Relaxed structures: V3Ta2NbC6

In V3Ta2NbC6, every Nb atom was replaced by Ti, Mo or W. Each began in the structure of V3Ta2NbC6, and the atoms and the lattice relaxed within its symmetry.

V3Ta2NbC6 (P4mm), relaxed in r2SCAN+SOC (our DFT code):
{"group": "P4mm", "cell": {"a": 3.066, "c": 13.017}, "sites": [["C", "1a", 0, 0, 0.1626], ["C", "1a", 0, 0, 0.5062], ["C", "1a", 0, 0, 0.8295], ["C", "1b", 0.5, 0.5, 0.3317], ["C", "1b", 0.5, 0.5, 0.6731], ["C", "1b", 0.5, 0.5, 0.9968], ["Nb", "1a", 0, 0, 0.326], ["Ta", "1a", 0, 0, 0.9971], ["Ta", "1b", 0.5, 0.5, 0.5093], ["V", "1a", 0, 0, 0.6758], ["V", "1b", 0.5, 0.5, 0.1662], ["V", "1b", 0.5, 0.5, 0.8257]]}

V3Ta2NbC6 (P4mm), relaxed in OFR2 (VASP):
{"group": "P4mm", "cell": {"a": 3.065, "c": 12.995}, "sites": [["C", "1a", 0, 0, 0.1631], ["C", "1a", 0, 0, 0.5061], ["C", "1a", 0, 0, 0.8293], ["C", "1b", 0.5, 0.5, 0.3315], ["C", "1b", 0.5, 0.5, 0.6731], ["C", "1b", 0.5, 0.5, 0.997], ["Nb", "1a", 0, 0, 0.3267], ["Ta", "1a", 0, 0, 0.9971], ["Ta", "1b", 0.5, 0.5, 0.5085], ["V", "1a", 0, 0, 0.6751], ["V", "1b", 0.5, 0.5, 0.1665], ["V", "1b", 0.5, 0.5, 0.8262]]}

V3Ta2NbC6 (P4mm), relaxed in HSE06 (our DFT code):
{"group": "P4mm", "cell": {"a": 3.049, "c": 12.945}, "sites": [["C", "1a", 0, 0, 0.1629], ["C", "1a", 0, 0, 0.5062], ["C", "1a", 0, 0, 0.8289], ["C", "1b", 0.5, 0.5, 0.3317], ["C", "1b", 0.5, 0.5, 0.6736], ["C", "1b", 0.5, 0.5, 0.9964], ["Nb", "1a", 0, 0, 0.3257], ["Ta", "1a", 0, 0, 0.9973], ["Ta", "1b", 0.5, 0.5, 0.5092], ["V", "1a", 0, 0, 0.6758], ["V", "1b", 0.5, 0.5, 0.1671], ["V", "1b", 0.5, 0.5, 0.8251]]}

V3Ta2NbC6 (P4mm), relaxed in HSE12 (our DFT code):
{"group": "P4mm", "cell": {"a": 3.043, "c": 12.938}, "sites": [["C", "1a", 0, 0, 0.1628], ["C", "1a", 0, 0, 0.5063], ["C", "1a", 0, 0, 0.8288], ["C", "1b", 0.5, 0.5, 0.3323], ["C", "1b", 0.5, 0.5, 0.6737], ["C", "1b", 0.5, 0.5, 0.9959], ["Nb", "1a", 0, 0, 0.3253], ["Ta", "1a", 0, 0, 0.9973], ["Ta", "1b", 0.5, 0.5, 0.5096], ["V", "1a", 0, 0, 0.6759], ["V", "1b", 0.5, 0.5, 0.1675], ["V", "1b", 0.5, 0.5, 0.8245]]}

V3Ta2TiC6 (P4mm), relaxed in PBEsol (our DFT code):
{"group": "P4mm", "cell": {"a": 3.03, "c": 12.785}, "sites": [["C", "1a", 0, 0, 0.1676], ["C", "1a", 0, 0, 0.503], ["C", "1a", 0, 0, 0.8289], ["C", "1b", 0.5, 0.5, 0.3297], ["C", "1b", 0.5, 0.5, 0.6718], ["C", "1b", 0.5, 0.5, 0.9989], ["Ta", "1a", 0, 0, 0.9982], ["Ta", "1b", 0.5, 0.5, 0.5015], ["Ti", "1a", 0, 0, 0.3296], ["V", "1a", 0, 0, 0.673], ["V", "1b", 0.5, 0.5, 0.1698], ["V", "1b", 0.5, 0.5, 0.8282]]}

V3Ta2TiC6 (P4mm), relaxed in r2SCAN+SOC (our DFT code):
{"group": "P4mm", "cell": {"a": 3.046, "c": 12.887}, "sites": [["C", "1a", 0, 0, 0.1671], ["C", "1a", 0, 0, 0.5031], ["C", "1a", 0, 0, 0.8292], ["C", "1b", 0.5, 0.5, 0.3303], ["C", "1b", 0.5, 0.5, 0.6714], ["C", "1b", 0.5, 0.5, 0.9987], ["Ta", "1a", 0, 0, 0.9981], ["Ta", "1b", 0.5, 0.5, 0.5016], ["Ti", "1a", 0, 0, 0.3288], ["V", "1a", 0, 0, 0.6742], ["V", "1b", 0.5, 0.5, 0.1706], ["V", "1b", 0.5, 0.5, 0.8268]]}

V3Ta2TiC6 (P4mm), relaxed in OFR2 (VASP):
{"group": "P4mm", "cell": {"a": 3.046, "c": 12.866}, "sites": [["C", "1a", 0, 0, 0.1674], ["C", "1a", 0, 0, 0.503], ["C", "1a", 0, 0, 0.829], ["C", "1b", 0.5, 0.5, 0.33], ["C", "1b", 0.5, 0.5, 0.6716], ["C", "1b", 0.5, 0.5, 0.9988], ["Ta", "1a", 0, 0, 0.9981], ["Ta", "1b", 0.5, 0.5, 0.5016], ["Ti", "1a", 0, 0, 0.3291], ["V", "1a", 0, 0, 0.6736], ["V", "1b", 0.5, 0.5, 0.1702], ["V", "1b", 0.5, 0.5, 0.8275]]}

V3Ta2TiC6 (P4mm), relaxed in HSE06 (our DFT code):
{"group": "P4mm", "cell": {"a": 3.027, "c": 12.846}, "sites": [["C", "1a", 0, 0, 0.1674], ["C", "1a", 0, 0, 0.5033], ["C", "1a", 0, 0, 0.829], ["C", "1b", 0.5, 0.5, 0.3301], ["C", "1b", 0.5, 0.5, 0.6717], ["C", "1b", 0.5, 0.5, 0.9985], ["Ta", "1a", 0, 0, 0.9976], ["Ta", "1b", 0.5, 0.5, 0.5015], ["Ti", "1a", 0, 0, 0.3284], ["V", "1a", 0, 0, 0.6753], ["V", "1b", 0.5, 0.5, 0.1713], ["V", "1b", 0.5, 0.5, 0.826]]}

V3Ta2TiC6 (P4mm), relaxed in HSE12 (our DFT code):
{"group": "P4mm", "cell": {"a": 3.02, "c": 12.847}, "sites": [["C", "1a", 0, 0, 0.1674], ["C", "1a", 0, 0, 0.5032], ["C", "1a", 0, 0, 0.8291], ["C", "1b", 0.5, 0.5, 0.3303], ["C", "1b", 0.5, 0.5, 0.6715], ["C", "1b", 0.5, 0.5, 0.9987], ["Ta", "1a", 0, 0, 0.9978], ["Ta", "1b", 0.5, 0.5, 0.5012], ["Ti", "1a", 0, 0, 0.3279], ["V", "1a", 0, 0, 0.6761], ["V", "1b", 0.5, 0.5, 0.1717], ["V", "1b", 0.5, 0.5, 0.8251]]}

V3Ta2MoC6 (P4mm), relaxed in PBEsol (our DFT code):
{"group": "P4mm", "cell": {"a": 3.034, "c": 12.85}, "sites": [["C", "1a", 0, 0, 0.165], ["C", "1a", 0, 0, 0.5043], ["C", "1a", 0, 0, 0.8295], ["C", "1b", 0.5, 0.5, 0.3308], ["C", "1b", 0.5, 0.5, 0.6723], ["C", "1b", 0.5, 0.5, 0.9986], ["Mo", "1a", 0, 0, 0.3256], ["Ta", "1a", 0, 0, 0.9974], ["Ta", "1b", 0.5, 0.5, 0.5064], ["V", "1a", 0, 0, 0.6741], ["V", "1b", 0.5, 0.5, 0.1692], ["V", "1b", 0.5, 0.5, 0.8268]]}

V3Ta2MoC6 (P4mm), relaxed in r2SCAN+SOC (our DFT code):
{"group": "P4mm", "cell": {"a": 3.049, "c": 12.963}, "sites": [["C", "1a", 0, 0, 0.1644], ["C", "1a", 0, 0, 0.5044], ["C", "1a", 0, 0, 0.8299], ["C", "1b", 0.5, 0.5, 0.3312], ["C", "1b", 0.5, 0.5, 0.6722], ["C", "1b", 0.5, 0.5, 0.9984], ["Mo", "1a", 0, 0, 0.3235], ["Ta", "1a", 0, 0, 0.9974], ["Ta", "1b", 0.5, 0.5, 0.508], ["V", "1a", 0, 0, 0.6753], ["V", "1b", 0.5, 0.5, 0.1697], ["V", "1b", 0.5, 0.5, 0.8256]]}

V3Ta2MoC6 (P4mm), relaxed in OFR2 (VASP):
{"group": "P4mm", "cell": {"a": 3.049, "c": 12.942}, "sites": [["C", "1a", 0, 0, 0.1647], ["C", "1a", 0, 0, 0.5044], ["C", "1a", 0, 0, 0.8297], ["C", "1b", 0.5, 0.5, 0.3311], ["C", "1b", 0.5, 0.5, 0.6722], ["C", "1b", 0.5, 0.5, 0.9985], ["Mo", "1a", 0, 0, 0.3245], ["Ta", "1a", 0, 0, 0.9974], ["Ta", "1b", 0.5, 0.5, 0.5072], ["V", "1a", 0, 0, 0.6747], ["V", "1b", 0.5, 0.5, 0.1696], ["V", "1b", 0.5, 0.5, 0.8261]]}

V3Ta2MoC6 (P4mm), relaxed in HSE06 (our DFT code):
{"group": "P4mm", "cell": {"a": 3.031, "c": 12.889}, "sites": [["C", "1a", 0, 0, 0.1645], ["C", "1a", 0, 0, 0.5044], ["C", "1a", 0, 0, 0.8294], ["C", "1b", 0.5, 0.5, 0.331], ["C", "1b", 0.5, 0.5, 0.6726], ["C", "1b", 0.5, 0.5, 0.9985], ["Mo", "1a", 0, 0, 0.3235], ["Ta", "1a", 0, 0, 0.9971], ["Ta", "1b", 0.5, 0.5, 0.508], ["V", "1a", 0, 0, 0.6755], ["V", "1b", 0.5, 0.5, 0.1704], ["V", "1b", 0.5, 0.5, 0.8251]]}

V3Ta2MoC6 (P4mm), relaxed in HSE12 (our DFT code):
{"group": "P4mm", "cell": {"a": 3.025, "c": 12.877}, "sites": [["C", "1a", 0, 0, 0.1642], ["C", "1a", 0, 0, 0.5044], ["C", "1a", 0, 0, 0.8294], ["C", "1b", 0.5, 0.5, 0.331], ["C", "1b", 0.5, 0.5, 0.6727], ["C", "1b", 0.5, 0.5, 0.9984], ["Mo", "1a", 0, 0, 0.3231], ["Ta", "1a", 0, 0, 0.9969], ["Ta", "1b", 0.5, 0.5, 0.5086], ["V", "1a", 0, 0, 0.6759], ["V", "1b", 0.5, 0.5, 0.1706], ["V", "1b", 0.5, 0.5, 0.8248]]}

V3Ta2WC6 (P4mm), relaxed in PBEsol (our DFT code):
{"group": "P4mm", "cell": {"a": 3.036, "c": 12.859}, "sites": [["C", "1a", 0, 0, 0.1648], ["C", "1a", 0, 0, 0.5031], ["C", "1a", 0, 0, 0.8295], ["C", "1b", 0.5, 0.5, 0.3315], ["C", "1b", 0.5, 0.5, 0.6728], ["C", "1b", 0.5, 0.5, 0.998], ["Ta", "1a", 0, 0, 0.9977], ["Ta", "1b", 0.5, 0.5, 0.5084], ["V", "1a", 0, 0, 0.674], ["V", "1b", 0.5, 0.5, 0.1683], ["V", "1b", 0.5, 0.5, 0.8267], ["W", "1a", 0, 0, 0.325]]}

V3Ta2WC6 (P4mm), relaxed in r2SCAN+SOC (our DFT code):
{"group": "P4mm", "cell": {"a": 3.049, "c": 12.973}, "sites": [["C", "1a", 0, 0, 0.1644], ["C", "1a", 0, 0, 0.5029], ["C", "1a", 0, 0, 0.83], ["C", "1b", 0.5, 0.5, 0.3319], ["C", "1b", 0.5, 0.5, 0.6727], ["C", "1b", 0.5, 0.5, 0.9979], ["Ta", "1a", 0, 0, 0.9978], ["Ta", "1b", 0.5, 0.5, 0.5101], ["V", "1a", 0, 0, 0.6753], ["V", "1b", 0.5, 0.5, 0.1687], ["V", "1b", 0.5, 0.5, 0.8255], ["W", "1a", 0, 0, 0.3228]]}

V3Ta2WC6 (P4mm), relaxed in OFR2 (VASP):
{"group": "P4mm", "cell": {"a": 3.05, "c": 12.954}, "sites": [["C", "1a", 0, 0, 0.1645], ["C", "1a", 0, 0, 0.503], ["C", "1a", 0, 0, 0.8298], ["C", "1b", 0.5, 0.5, 0.3318], ["C", "1b", 0.5, 0.5, 0.6728], ["C", "1b", 0.5, 0.5, 0.9979], ["Ta", "1a", 0, 0, 0.9978], ["Ta", "1b", 0.5, 0.5, 0.5095], ["V", "1a", 0, 0, 0.6746], ["V", "1b", 0.5, 0.5, 0.1686], ["V", "1b", 0.5, 0.5, 0.8259], ["W", "1a", 0, 0, 0.3237]]}

V3Ta2WC6 (P4mm), relaxed in HSE06 (our DFT code):
{"group": "P4mm", "cell": {"a": 3.033, "c": 12.901}, "sites": [["C", "1a", 0, 0, 0.1642], ["C", "1a", 0, 0, 0.5029], ["C", "1a", 0, 0, 0.8295], ["C", "1b", 0.5, 0.5, 0.332], ["C", "1b", 0.5, 0.5, 0.6732], ["C", "1b", 0.5, 0.5, 0.9976], ["Ta", "1a", 0, 0, 0.9975], ["Ta", "1b", 0.5, 0.5, 0.5102], ["V", "1a", 0, 0, 0.6754], ["V", "1b", 0.5, 0.5, 0.1693], ["V", "1b", 0.5, 0.5, 0.825], ["W", "1a", 0, 0, 0.3231]]}

V3Ta2WC6 (P4mm), relaxed in HSE12 (our DFT code):
{"group": "P4mm", "cell": {"a": 3.027, "c": 12.891}, "sites": [["C", "1a", 0, 0, 0.164], ["C", "1a", 0, 0, 0.5029], ["C", "1a", 0, 0, 0.8295], ["C", "1b", 0.5, 0.5, 0.3321], ["C", "1b", 0.5, 0.5, 0.6734], ["C", "1b", 0.5, 0.5, 0.9974], ["Ta", "1a", 0, 0, 0.9975], ["Ta", "1b", 0.5, 0.5, 0.5108], ["V", "1a", 0, 0, 0.6757], ["V", "1b", 0.5, 0.5, 0.1694], ["V", "1b", 0.5, 0.5, 0.8247], ["W", "1a", 0, 0, 0.3226]]}
